Hexagonal TiMo2ReS8 from first principles

TiMo2ReS8 was modelled from TiMo2ReTe8 (P-6m2; itself made from MoTe2 by substitution) by replacing Te by S.

How was it computed?
VASP relaxed the cell in rev-vdW-DF2, with PBE PAW potentials (S, Ti_sv, Mo_sv, Re), a 450 eV cutoff, Gaussian smearing of 0.1 eV.

Computing times, on virtual CPUs of a shared server
Method | k-points | One run
rev-vdW-DF2 (VASP) | 12×12×2 | 20 min on 16 CPUs
One run is the wall time to compute the 12-atom cell from scratch, at fixed geometry with those k-points, plus any analysis of its bands, orbitals and charges, which differs between methods.

A machine-learned potential finds that this structure, once disturbed, distorts and gains at least 19 meV per atom. The density of states is a broadened average over interpolated bands, and can be 20% or more from the value at the Fermi level itself. The orbitals' densities at the program's own Fermi level add up to more than the rev-vdW-DF2 density of states. Two such values in three are over 10% too low, and some by half. The formation energy's elemental references include the S8 molecule. The spins were started parallel, and another order may lie lower.

What does the calculation predict?
Property | rev-vdW-DF2
Formation energy (eV/atom) | −0.942
Spin moment per atom (μB) | 0.05
Volume per atom (Å³) | 18.05
Density of states within 0.4 eV of E_F (states/eV per atom) | 0.29

It has no band gap in rev-vdW-DF2.

Where are the atoms?
Hexagonal, P-6m2 (No. 187), with a = 3.218 Å, c = 24.158 Å
Ti 1f (2/3, 1/3, 1/2)
Mo 2h (1/3, 2/3, 0.2486)
S 2h (1/3, 2/3, 0.0627), 2i (2/3, 1/3, 0.3130), 2i (2/3, 1/3, 0.1845), 2h (1/3, 2/3, 0.4365)
Re 1e (2/3, 1/3, 0)